Relaxed structures: C17H22B10

Hydrostatic pressure was applied to C17H22B10. The atoms and the lattice relaxed at each pressure.

C17H22B10 (P-1), relaxed in HSE06+D3 (VASP):
{"group": "P-1", "cell": {"a": 6.817, "b": 11.693, "c": 12.684, "alpha": 107.12, "beta": 102.48, "gamma": 102.18}, "sites": [["B", "2i", 0.0656, 0.3022, 0.1437], ["B", "2i", 0.1615, 0.4616, 0.1628], ["B", "2i", 0.1908, 0.3462, 0.0468], ["B", "2i", 0.2001, 0.4138, 0.2833], ["B", "2i", 0.2449, 0.2264, 0.0959], ["B", "2i", 0.2506, 0.2673, 0.2423], ["B", "2i", 0.398, 0.4837, 0.1278], ["B", "2i", 0.4178, 0.5509, 0.7744], ["B", "2i", 0.4598, 0.4056, 0.3216], ["B", "2i", 0.488, 0.2902, 0.2058], ["C", "2i", 0.009, 0.8638, 0.3904], ["C", "2i", 0.043, 0.0736, 0.6841], ["C", "2i", 0.0894, 0.2901, 0.5213], ["C", "2i", 0.1144, 0.7412, 0.5434], ["C", "2i", 0.1527, 0.2293, 0.5993], ["C", "2i", 0.2201, 0.8937, 0.4593], ["C", "2i", 0.2505, 0.0952, 0.7454], ["C", "2i", 0.2721, 0.8355, 0.5349], ["C", "2i", 0.303, 0.0241, 0.815], ["C", "2i", 0.3301, 0.8735, 0.1435], ["C", "2i", 0.3634, 0.2544, 0.6627], ["C", "2i", 0.3745, 0.8015, 0.2072], ["C", "2i", 0.4004, 0.516, 0.2671], ["C", "2i", 0.4146, 0.1858, 0.7336], ["C", "2i", 0.4406, 0.3423, 0.0944], ["C", "2i", 0.4654, 0.6514, 0.351], ["C", "2i", 0.4931, 0.9615, 0.1315], ["H", "2i", 0.0604, 0.531, 0.1548], ["H", "2i", 0.0799, 0.9966, 0.3084], ["H", "2i", 0.1163, 0.326, 0.9475], ["H", "2i", 0.1172, 0.7487, 0.8853], ["H", "2i", 0.1245, 0.4535, 0.3568], ["H", "2i", 0.1557, 0.6942, 0.603], ["H", "2i", 0.1681, 0.8639, 0.1022], ["H", "2i", 0.1766, 0.9556, 0.8219], ["H", "2i", 0.2013, 0.1918, 0.2842], ["H", "2i", 0.2024, 0.1239, 0.0281], ["H", "2i", 0.2045, 0.3625, 0.5118], ["H", "2i", 0.2392, 0.4958, 0.7514], ["H", "2i", 0.2453, 0.7353, 0.2139], ["H", "2i", 0.3244, 0.6816, 0.3444], ["H", "2i", 0.3377, 0.9656, 0.4506], ["H", "2i", 0.3898, 0.7672, 0.7872], ["H", "2i", 0.4325, 0.8605, 0.5889], ["H", "2i", 0.441, 0.562, 0.5803], ["H", "2i", 0.4535, 0.0179, 0.0809], ["H", "2i", 0.4647, 0.5607, 0.0919], ["H", "2i", 0.4764, 0.6809, 0.9689], ["H", "2i", 0.4903, 0.3504, 0.562]]}

C17H22B10 (P-1), relaxed in r2SCAN+D3(BJ)-ATM (our DFT code):
{"group": "P-1", "cell": {"a": 6.814, "b": 11.699, "c": 12.667, "alpha": 107.66, "beta": 102.37, "gamma": 102.01}, "sites": [["B", "2i", 0.0645, 0.3017, 0.1429], ["B", "2i", 0.1608, 0.4615, 0.1626], ["B", "2i", 0.1899, 0.345, 0.0456], ["B", "2i", 0.1993, 0.4143, 0.2837], ["B", "2i", 0.244, 0.2249, 0.0945], ["B", "2i", 0.2499, 0.2671, 0.2419], ["B", "2i", 0.3981, 0.4835, 0.1275], ["B", "2i", 0.4169, 0.5509, 0.7742], ["B", "2i", 0.4598, 0.406, 0.322], ["B", "2i", 0.488, 0.2894, 0.2052], ["C", "2i", 0.0097, 0.8654, 0.3917], ["C", "2i", 0.0431, 0.0723, 0.6829], ["C", "2i", 0.0884, 0.2887, 0.5203], ["C", "2i", 0.1163, 0.7431, 0.5446], ["C", "2i", 0.1523, 0.228, 0.5979], ["C", "2i", 0.2208, 0.8956, 0.4606], ["C", "2i", 0.2511, 0.0943, 0.7444], ["C", "2i", 0.2733, 0.8374, 0.5362], ["C", "2i", 0.3043, 0.0239, 0.8141], ["C", "2i", 0.3284, 0.873, 0.1438], ["C", "2i", 0.3636, 0.2532, 0.6613], ["C", "2i", 0.3735, 0.8014, 0.2079], ["C", "2i", 0.4004, 0.5168, 0.2678], ["C", "2i", 0.4156, 0.1852, 0.7326], ["C", "2i", 0.4406, 0.3412, 0.0934], ["C", "2i", 0.4652, 0.6531, 0.3527], ["C", "2i", 0.4909, 0.9609, 0.1318], ["H", "2i", 0.0603, 0.5314, 0.1553], ["H", "2i", 0.0795, 0.9978, 0.3097], ["H", "2i", 0.1153, 0.3242, 0.946], ["H", "2i", 0.1183, 0.7492, 0.8864], ["H", "2i", 0.1243, 0.4549, 0.3578], ["H", "2i", 0.1582, 0.6961, 0.6039], ["H", "2i", 0.1665, 0.863, 0.1021], ["H", "2i", 0.1778, 0.9554, 0.8207], ["H", "2i", 0.2003, 0.1918, 0.2836], ["H", "2i", 0.2016, 0.1221, 0.0262], ["H", "2i", 0.2033, 0.3612, 0.5112], ["H", "2i", 0.2386, 0.4957, 0.7509], ["H", "2i", 0.2446, 0.7351, 0.2145], ["H", "2i", 0.3237, 0.6829, 0.3459], ["H", "2i", 0.3379, 0.9675, 0.4518], ["H", "2i", 0.3903, 0.7684, 0.7882], ["H", "2i", 0.434, 0.8625, 0.5902], ["H", "2i", 0.4411, 0.5608, 0.5795], ["H", "2i", 0.4512, 0.0169, 0.0812], ["H", "2i", 0.465, 0.5603, 0.0918], ["H", "2i", 0.4765, 0.6826, 0.9702], ["H", "2i", 0.4902, 0.3483, 0.56]]}

C17H22B10 (P-1), at 0.5 GPa, relaxed in HSE06+D3 (VASP):
{"group": "P-1", "cell": {"a": 6.69, "b": 11.583, "c": 12.463, "alpha": 107.17, "beta": 102.22, "gamma": 101.91}, "sites": [["B", "2i", 0.0569, 0.3009, 0.1406], ["B", "2i", 0.1546, 0.4614, 0.1602], ["B", "2i", 0.1865, 0.3455, 0.0425], ["B", "2i", 0.1913, 0.4129, 0.2825], ["B", "2i", 0.2403, 0.2242, 0.0924], ["B", "2i", 0.2435, 0.2651, 0.2408], ["B", "2i", 0.3961, 0.4837, 0.1253], ["B", "2i", 0.4181, 0.5519, 0.7754], ["B", "2i", 0.455, 0.404, 0.3215], ["B", "2i", 0.4859, 0.2879, 0.2042], ["C", "2i", 0.0114, 0.8656, 0.391], ["C", "2i", 0.0417, 0.0712, 0.6847], ["C", "2i", 0.087, 0.2913, 0.5206], ["C", "2i", 0.1195, 0.741, 0.5456], ["C", "2i", 0.1519, 0.2291, 0.5991], ["C", "2i", 0.2251, 0.8966, 0.4617], ["C", "2i", 0.2523, 0.0933, 0.747], ["C", "2i", 0.2784, 0.8375, 0.5381], ["C", "2i", 0.3066, 0.0214, 0.8175], ["C", "2i", 0.3213, 0.8764, 0.1424], ["C", "2i", 0.3658, 0.254, 0.6629], ["C", "2i", 0.3673, 0.803, 0.2062], ["C", "2i", 0.3957, 0.5157, 0.2666], ["C", "2i", 0.4183, 0.1847, 0.7348], ["C", "2i", 0.4399, 0.341, 0.0914], ["C", "2i", 0.4607, 0.6518, 0.3518], ["C", "2i", 0.486, 0.9647, 0.1294], ["H", "2i", 0.0519, 0.5317, 0.152], ["H", "2i", 0.0826, 0.0002, 0.3082], ["H", "2i", 0.113, 0.3256, 0.9416], ["H", "2i", 0.1132, 0.4532, 0.357], ["H", "2i", 0.1286, 0.7502, 0.8893], ["H", "2i", 0.1567, 0.8678, 0.1018], ["H", "2i", 0.162, 0.6929, 0.6055], ["H", "2i", 0.1786, 0.9525, 0.8249], ["H", "2i", 0.1926, 0.1888, 0.2831], ["H", "2i", 0.1975, 0.1211, 0.0235], ["H", "2i", 0.2031, 0.3653, 0.5118], ["H", "2i", 0.2366, 0.7364, 0.2136], ["H", "2i", 0.2369, 0.4965, 0.7515], ["H", "2i", 0.3172, 0.6824, 0.3455], ["H", "2i", 0.343, 0.9704, 0.4536], ["H", "2i", 0.3897, 0.7701, 0.7884], ["H", "2i", 0.4409, 0.8635, 0.5937], ["H", "2i", 0.4449, 0.0217, 0.0784], ["H", "2i", 0.4454, 0.5637, 0.5788], ["H", "2i", 0.4648, 0.5618, 0.0895], ["H", "2i", 0.4742, 0.6824, 0.9726], ["H", "2i", 0.494, 0.3503, 0.5598]]}

C17H22B10 (P-1), at 0.5 GPa, relaxed in rVV10 (our DFT code):
{"group": "P-1", "cell": {"a": 6.643, "b": 11.574, "c": 12.418, "alpha": 107.32, "beta": 102.03, "gamma": 101.97}, "sites": [["B", "2i", 0.0532, 0.2972, 0.1384], ["B", "2i", 0.1471, 0.4591, 0.1585], ["B", "2i", 0.1831, 0.3438, 0.0398], ["B", "2i", 0.1862, 0.41, 0.2819], ["B", "2i", 0.2415, 0.2224, 0.0897], ["B", "2i", 0.2442, 0.2628, 0.2394], ["B", "2i", 0.3923, 0.4847, 0.1236], ["B", "2i", 0.417, 0.5495, 0.776], ["B", "2i", 0.4554, 0.404, 0.3216], ["B", "2i", 0.4899, 0.2886, 0.2029], ["C", "2i", 0.0139, 0.8683, 0.3926], ["C", "2i", 0.039, 0.0687, 0.6845], ["C", "2i", 0.0885, 0.2882, 0.5166], ["C", "2i", 0.1215, 0.744, 0.5501], ["C", "2i", 0.1533, 0.2264, 0.5963], ["C", "2i", 0.2301, 0.8989, 0.4634], ["C", "2i", 0.2522, 0.0903, 0.7472], ["C", "2i", 0.2835, 0.8396, 0.5412], ["C", "2i", 0.3058, 0.0179, 0.8181], ["C", "2i", 0.3158, 0.8806, 0.1417], ["C", "2i", 0.3611, 0.8057, 0.2057], ["C", "2i", 0.3699, 0.2513, 0.6611], ["C", "2i", 0.3914, 0.5162, 0.2666], ["C", "2i", 0.4223, 0.1822, 0.7346], ["C", "2i", 0.4419, 0.3419, 0.0887], ["C", "2i", 0.4534, 0.6534, 0.353], ["C", "2i", 0.4836, 0.9689, 0.1285], ["H", "2i", 0.041, 0.5287, 0.1503], ["H", "2i", 0.088, 0.0022, 0.3075], ["H", "2i", 0.1056, 0.4489, 0.3569], ["H", "2i", 0.1081, 0.3235, 0.9381], ["H", "2i", 0.1335, 0.7564, 0.892], ["H", "2i", 0.1496, 0.8728, 0.101], ["H", "2i", 0.1637, 0.6962, 0.6111], ["H", "2i", 0.1753, 0.949, 0.8259], ["H", "2i", 0.1952, 0.1852, 0.2816], ["H", "2i", 0.2003, 0.1188, 0.0202], ["H", "2i", 0.2072, 0.3616, 0.5067], ["H", "2i", 0.2278, 0.7388, 0.2129], ["H", "2i", 0.2345, 0.4919, 0.7514], ["H", "2i", 0.3065, 0.6828, 0.3446], ["H", "2i", 0.3501, 0.9717, 0.4534], ["H", "2i", 0.3825, 0.7682, 0.7897], ["H", "2i", 0.4431, 0.0265, 0.0772], ["H", "2i", 0.4441, 0.5632, 0.578], ["H", "2i", 0.4486, 0.865, 0.5964], ["H", "2i", 0.4587, 0.5639, 0.0877], ["H", "2i", 0.4701, 0.6804, 0.9758], ["H", "2i", 0.4962, 0.6512, 0.4423]]}

C17H22B10 (P-1), at 1 GPa, relaxed in HSE06+D3 (VASP):
{"group": "P-1", "cell": {"a": 6.613, "b": 11.505, "c": 12.284, "alpha": 107.29, "beta": 102.02, "gamma": 101.65}, "sites": [["B", "2i", 0.0511, 0.3013, 0.1396], ["B", "2i", 0.1501, 0.4624, 0.1592], ["B", "2i", 0.1823, 0.345, 0.0397], ["B", "2i", 0.1868, 0.4135, 0.2832], ["B", "2i", 0.2355, 0.2228, 0.0903], ["B", "2i", 0.2387, 0.2642, 0.2409], ["B", "2i", 0.3941, 0.4833, 0.1233], ["B", "2i", 0.419, 0.5534, 0.7763], ["B", "2i", 0.4527, 0.4031, 0.3223], ["B", "2i", 0.4833, 0.2857, 0.2031], ["C", "2i", 0.0137, 0.8671, 0.391], ["C", "2i", 0.041, 0.0692, 0.6854], ["C", "2i", 0.0832, 0.292, 0.5206], ["C", "2i", 0.1249, 0.7413, 0.5469], ["C", "2i", 0.1499, 0.2288, 0.5992], ["C", "2i", 0.2286, 0.8996, 0.4633], ["C", "2i", 0.2534, 0.0921, 0.7488], ["C", "2i", 0.2836, 0.8399, 0.5405], ["C", "2i", 0.3096, 0.0198, 0.8197], ["C", "2i", 0.3154, 0.8778, 0.1414], ["C", "2i", 0.3632, 0.8036, 0.2054], ["C", "2i", 0.3658, 0.2538, 0.6632], ["C", "2i", 0.3934, 0.5157, 0.2666], ["C", "2i", 0.42, 0.1843, 0.736], ["C", "2i", 0.4377, 0.3391, 0.0887], ["C", "2i", 0.46, 0.6524, 0.353], ["C", "2i", 0.4804, 0.9664, 0.1275], ["H", "2i", 0.047, 0.5338, 0.1511], ["H", "2i", 0.0836, 0.0034, 0.308], ["H", "2i", 0.1082, 0.4549, 0.359], ["H", "2i", 0.1088, 0.3252, 0.9375], ["H", "2i", 0.1361, 0.7493, 0.8904], ["H", "2i", 0.1491, 0.8699, 0.1015], ["H", "2i", 0.1688, 0.6924, 0.6069], ["H", "2i", 0.1813, 0.9505, 0.8278], ["H", "2i", 0.1871, 0.1876, 0.2839], ["H", "2i", 0.1912, 0.1188, 0.0205], ["H", "2i", 0.1994, 0.3676, 0.5127], ["H", "2i", 0.2322, 0.7365, 0.2134], ["H", "2i", 0.236, 0.4984, 0.7523], ["H", "2i", 0.3153, 0.6839, 0.3476], ["H", "2i", 0.3458, 0.9751, 0.4559], ["H", "2i", 0.3917, 0.7733, 0.7896], ["H", "2i", 0.4376, 0.0238, 0.0762], ["H", "2i", 0.4464, 0.5646, 0.5769], ["H", "2i", 0.4471, 0.8668, 0.5973], ["H", "2i", 0.4637, 0.5618, 0.0873], ["H", "2i", 0.4757, 0.6853, 0.9765], ["H", "2i", 0.4931, 0.3494, 0.5574]]}

C17H22B10 (P-1), at 1 GPa, relaxed in rVV10 (our DFT code):
{"group": "P-1", "cell": {"a": 6.568, "b": 11.523, "c": 12.226, "alpha": 107.4, "beta": 101.68, "gamma": 101.59}, "sites": [["B", "2i", 0.0463, 0.2989, 0.137], ["B", "2i", 0.144, 0.4607, 0.1573], ["B", "2i", 0.1798, 0.344, 0.0366], ["B", "2i", 0.1801, 0.4109, 0.2823], ["B", "2i", 0.2344, 0.2211, 0.0872], ["B", "2i", 0.2354, 0.2618, 0.2389], ["B", "2i", 0.3919, 0.4832, 0.1217], ["B", "2i", 0.4188, 0.5535, 0.7771], ["B", "2i", 0.4497, 0.4013, 0.3218], ["B", "2i", 0.4837, 0.2847, 0.2014], ["C", "2i", 0.0159, 0.8681, 0.3929], ["C", "2i", 0.0385, 0.0678, 0.6844], ["C", "2i", 0.0837, 0.2923, 0.518], ["C", "2i", 0.127, 0.7415, 0.5506], ["C", "2i", 0.1504, 0.2287, 0.5973], ["C", "2i", 0.2325, 0.9006, 0.466], ["C", "2i", 0.2531, 0.0907, 0.7487], ["C", "2i", 0.2877, 0.8406, 0.5443], ["C", "2i", 0.3092, 0.0174, 0.8197], ["C", "2i", 0.3106, 0.8803, 0.1412], ["C", "2i", 0.3582, 0.8046, 0.205], ["C", "2i", 0.3688, 0.2534, 0.6621], ["C", "2i", 0.3893, 0.515, 0.2664], ["C", "2i", 0.4228, 0.1836, 0.736], ["C", "2i", 0.439, 0.3387, 0.0859], ["C", "2i", 0.4541, 0.6523, 0.354], ["C", "2i", 0.478, 0.9692, 0.1274], ["H", "2i", 0.0392, 0.5321, 0.1495], ["H", "2i", 0.0879, 0.0052, 0.309], ["H", "2i", 0.0989, 0.4515, 0.3586], ["H", "2i", 0.1062, 0.3244, 0.9337], ["H", "2i", 0.1422, 0.7527, 0.8937], ["H", "2i", 0.1427, 0.8733, 0.1017], ["H", "2i", 0.1703, 0.6925, 0.6115], ["H", "2i", 0.1791, 0.9475, 0.8274], ["H", "2i", 0.1833, 0.1841, 0.2814], ["H", "2i", 0.1911, 0.1171, 0.0167], ["H", "2i", 0.2013, 0.3681, 0.5098], ["H", "2i", 0.2251, 0.737, 0.2126], ["H", "2i", 0.2344, 0.4976, 0.7521], ["H", "2i", 0.307, 0.6834, 0.3477], ["H", "2i", 0.351, 0.9763, 0.4582], ["H", "2i", 0.3893, 0.7739, 0.7912], ["H", "2i", 0.4354, 0.0275, 0.0762], ["H", "2i", 0.4497, 0.5665, 0.5767], ["H", "2i", 0.4528, 0.8677, 0.6017], ["H", "2i", 0.4615, 0.5628, 0.0862], ["H", "2i", 0.4718, 0.6849, 0.9798], ["H", "2i", 0.4996, 0.65, 0.4444]]}

C17H22B10 (P-1), at 2 GPa, relaxed in HSE06+D3 (VASP):
{"group": "P-1", "cell": {"a": 6.499, "b": 11.371, "c": 12.053, "alpha": 107.56, "beta": 101.79, "gamma": 101.46}, "sites": [["B", "2i", 0.0435, 0.2987, 0.1375], ["B", "2i", 0.1428, 0.4615, 0.1575], ["B", "2i", 0.1774, 0.3428, 0.0358], ["B", "2i", 0.1799, 0.4125, 0.2838], ["B", "2i", 0.2316, 0.2193, 0.0872], ["B", "2i", 0.2341, 0.2617, 0.2404], ["B", "2i", 0.3908, 0.4826, 0.1211], ["B", "2i", 0.419, 0.554, 0.777], ["B", "2i", 0.4503, 0.4022, 0.3234], ["B", "2i", 0.4827, 0.2835, 0.2019], ["C", "2i", 0.0166, 0.869, 0.3922], ["C", "2i", 0.0384, 0.067, 0.6857], ["C", "2i", 0.0818, 0.2923, 0.5186], ["C", "2i", 0.129, 0.7417, 0.5504], ["C", "2i", 0.1492, 0.228, 0.5979], ["C", "2i", 0.234, 0.9023, 0.4664], ["C", "2i", 0.2538, 0.0902, 0.7501], ["C", "2i", 0.2897, 0.8418, 0.5446], ["C", "2i", 0.3084, 0.8814, 0.1406], ["C", "2i", 0.311, 0.0171, 0.822], ["C", "2i", 0.3568, 0.8055, 0.2046], ["C", "2i", 0.3683, 0.2527, 0.6625], ["C", "2i", 0.3892, 0.5154, 0.2668], ["C", "2i", 0.4231, 0.1829, 0.7368], ["C", "2i", 0.4366, 0.3369, 0.0855], ["C", "2i", 0.4551, 0.6534, 0.3546], ["C", "2i", 0.4758, 0.9697, 0.1255], ["H", "2i", 0.0377, 0.5337, 0.1494], ["H", "2i", 0.0881, 0.0064, 0.3079], ["H", "2i", 0.0996, 0.455, 0.3611], ["H", "2i", 0.104, 0.3224, 0.9317], ["H", "2i", 0.1397, 0.8748, 0.1014], ["H", "2i", 0.1461, 0.7529, 0.8932], ["H", "2i", 0.1734, 0.6919, 0.611], ["H", "2i", 0.1808, 0.9475, 0.8307], ["H", "2i", 0.1825, 0.1843, 0.284], ["H", "2i", 0.1865, 0.114, 0.0163], ["H", "2i", 0.1996, 0.369, 0.511], ["H", "2i", 0.2241, 0.7383, 0.2134], ["H", "2i", 0.2337, 0.4979, 0.7523], ["H", "2i", 0.308, 0.6853, 0.3488], ["H", "2i", 0.3515, 0.979, 0.4588], ["H", "2i", 0.3898, 0.7757, 0.7905], ["H", "2i", 0.4319, 0.0277, 0.0735], ["H", "2i", 0.4471, 0.5646, 0.5741], ["H", "2i", 0.4555, 0.8692, 0.6026], ["H", "2i", 0.4609, 0.5624, 0.085], ["H", "2i", 0.4746, 0.688, 0.9809], ["H", "2i", 0.4981, 0.348, 0.554]]}

C17H22B10 (P-1), at 2 GPa, relaxed in r2SCAN+D3(BJ)-ATM (our DFT code):
{"group": "P-1", "cell": {"a": 6.501, "b": 11.389, "c": 12.023, "alpha": 107.95, "beta": 101.62, "gamma": 101.26}, "sites": [["B", "2i", 0.0432, 0.2993, 0.138], ["B", "2i", 0.143, 0.4619, 0.158], ["B", "2i", 0.1769, 0.3422, 0.0352], ["B", "2i", 0.18, 0.4135, 0.2852], ["B", "2i", 0.2305, 0.2187, 0.0867], ["B", "2i", 0.2336, 0.262, 0.2411], ["B", "2i", 0.3911, 0.4822, 0.1207], ["B", "2i", 0.419, 0.5549, 0.7773], ["B", "2i", 0.4504, 0.4023, 0.3241], ["B", "2i", 0.4819, 0.2825, 0.2016], ["C", "2i", 0.0166, 0.8696, 0.3927], ["C", "2i", 0.0393, 0.0668, 0.6856], ["C", "2i", 0.0808, 0.2915, 0.518], ["C", "2i", 0.1305, 0.7429, 0.5511], ["C", "2i", 0.1489, 0.2276, 0.5975], ["C", "2i", 0.2338, 0.9034, 0.4668], ["C", "2i", 0.2549, 0.0905, 0.7503], ["C", "2i", 0.2902, 0.8433, 0.5456], ["C", "2i", 0.3067, 0.8806, 0.1407], ["C", "2i", 0.3129, 0.0178, 0.8222], ["C", "2i", 0.3561, 0.8052, 0.2052], ["C", "2i", 0.3681, 0.2524, 0.662], ["C", "2i", 0.3897, 0.5156, 0.2675], ["C", "2i", 0.4239, 0.1829, 0.7364], ["C", "2i", 0.4362, 0.3355, 0.0844], ["C", "2i", 0.4559, 0.6544, 0.3558], ["C", "2i", 0.4733, 0.9685, 0.1251], ["H", "2i", 0.0392, 0.5348, 0.1506], ["H", "2i", 0.0865, 0.0065, 0.3078], ["H", "2i", 0.1009, 0.4571, 0.3633], ["H", "2i", 0.1032, 0.3211, 0.9307], ["H", "2i", 0.1383, 0.8738, 0.1016], ["H", "2i", 0.146, 0.7517, 0.8926], ["H", "2i", 0.1753, 0.6932, 0.6115], ["H", "2i", 0.1816, 0.185, 0.2847], ["H", "2i", 0.1834, 0.9481, 0.8309], ["H", "2i", 0.1851, 0.1133, 0.0155], ["H", "2i", 0.198, 0.3682, 0.5108], ["H", "2i", 0.2241, 0.7382, 0.2143], ["H", "2i", 0.234, 0.4993, 0.7526], ["H", "2i", 0.3086, 0.6861, 0.3501], ["H", "2i", 0.3506, 0.9801, 0.4593], ["H", "2i", 0.3916, 0.7774, 0.7915], ["H", "2i", 0.4288, 0.026, 0.073], ["H", "2i", 0.4467, 0.564, 0.5733], ["H", "2i", 0.4558, 0.8711, 0.6038], ["H", "2i", 0.4614, 0.5617, 0.0849], ["H", "2i", 0.4758, 0.6904, 0.9827], ["H", "2i", 0.4968, 0.3465, 0.5525]]}
